Crystal record: Mg3CoCr8O16 (Cm)

The starting structure is that of Mg3FeCr8O16 (R3m), with Fe replaced by Co.

VASP relaxed the atoms and the lattice in PBE+U, with PBE PAW potentials (O, Mg, Cr_pv, Co), a 520 eV cutoff, Gaussian smearing of 0.05 eV, U = 3.7 eV on Cr d, U = 3.32 eV on Co d and 5×5×5 k-points along the computed cell's own vectors. r2SCAN was run once at that geometry, with no U, from the same starting spins. Its potential for Cr has the 3p shell in the core. The spins are collinear and spin–orbit coupling is left out, so no moment has an orbital part. An atom's moment is the part within a sphere round it, so the atoms' moments needn't add up to the cell's. In a test, such moments on V to Ni lay typically 0.2 to 0.4 μB from measured ordered moments. In a test, a search of spin orders like the one below ended with antiparallel spins for three in four known antiferromagnets, and with parallel ones for seven in eight ferromagnets.

Computing times, on virtual CPUs of a shared server
Method | k-points | Work | Runs | Total CPU time
PBE+U (VASP) | 5×5×5 | 1 cell of 28 atoms, relaxed | 6 | 7.4 h
r2SCAN (VASP) | 5×5×5 | 1 cell of 28 atoms, fixed geometry | 1 | 2.5 h
A total includes any relaxation, mostly from another method's geometry, and further runs for band edges, spin states, other properties or references, whose cells and meshes can differ.

The relaxed crystal lies within 0.1 Å of the higher symmetry R3m. In a test of crystals so near a higher symmetry, about one in twenty had stopped over 1 meV per atom short of its minimum. The PBE+U formation energy is against the pure elements, each relaxed by the same method but with no U on Cr or Co. It includes the fitted corrections of Wang et al. (2021) that the Materials Project uses: −0.687 eV for each O, −1.999 eV for each Cr and −1.638 eV for each Co. In a test on known compounds, such values lay typically 0.05 eV per atom from measured enthalpies, and over 0.18 in one case of ten. It doesn't show whether the crystal is stable against other compounds.

The crystal is monoclinic (Cm). Its 28-atom cell in JSON:
{"lattice_angstrom": [[-6.0023, 0.0, 0.0], [3.0012, -5.1761, -0.0151], [3.0012, 1.7538, 9.7852]], "species": ["O", "O", "O", "O", "O", "O", "O", "O", "O", "O", "O", "O", "O", "O", "O", "O", "Mg", "Mg", "Mg", "Cr", "Cr", "Cr", "Cr", "Cr", "Cr", "Cr", "Cr", "Co"], "fractional": [[0.7598, 0.8784, 0.6412], [0.7598, 0.3785, 0.1412], [0.7603, 0.6517, 0.8688], [0.7594, 0.1503, 0.3685], [0.7635, 0.1108, 0.8703], [0.7626, 0.6104, 0.3701], [0.2176, 0.1108, 0.8703], [0.218, 0.6104, 0.3701], [0.2403, 0.622, 0.8586], [0.2404, 0.1214, 0.3594], [0.24, 0.849, 0.6311], [0.2407, 0.3496, 0.1317], [0.2369, 0.3893, 0.6296], [0.2372, 0.8894, 0.1299], [0.782, 0.3893, 0.6296], [0.782, 0.8894, 0.1299], [0.6249, 0.8124, 0.4375], [0.3754, 0.1876, 0.5631], [0.3746, 0.6873, 0.0619], [0.0006, 0.0005, 0.0007], [0.9997, 0.4997, 0.4997], [0.0005, 0.2509, 0.7501], [0.9998, 0.7498, 0.2497], [0.0001, 0.7497, 0.7497], [0.0003, 0.2496, 0.2501], [0.4992, 0.7497, 0.7497], [0.4995, 0.2496, 0.2501], [0.6249, 0.3124, 0.9375]]}

Spin moments in μB, in the same order of atoms:
PBE+U: −0.01 0.02 0.02 −0.01 0.04 0.01 0.04 0.01 −0.01 −0.01 −0.01 −0.01 0.01 0.01 0.01 0.01 0.00 0.00 0.00 −2.92 −2.93 −2.92 −2.92 2.94 2.94 2.94 2.94 2.69
r2SCAN: 0.00 0.05 0.05 0.00 0.05 0.00 0.05 0.00 0.00 0.00 0.00 0.00 0.00 0.00 0.00 0.00 0.00 0.00 0.00 −2.84 −2.86 −2.85 −2.86 2.88 2.87 2.88 2.87 2.63

Net spin moment of the 28-atom cell: PBE+U gives 3.00 μB, r2SCAN gives 3.00 μB
Formation energy: PBE+U gives −2.508 eV/atom
Volume: PBE+U gives 10.85 Å³ per atom

In PBE+U the state given has antiparallel spins that don't cancel, and a gap at the computed k-points. Its spins started with sizes of 4 μB on Cr and 4 μB on Co. The crystal was first relaxed from a start with parallel spins, and two other patterns of signs were then tried at that geometry. The lower lay 16 meV per atom of Co or Cr below the first state, so it was relaxed in its turn and is the one given. The first had parallel spins, with a net moment of 27.00 μB for this cell. An order that wasn't tried may lie lower. The relaxation kept the symmetry of the atoms and their starting spins. Any distortions of under 0.02 Å were then averaged out. The crystal started in the space group R3m and ended in Cm. That change may belong to this one state at 0 K, and need not be seen in a sample.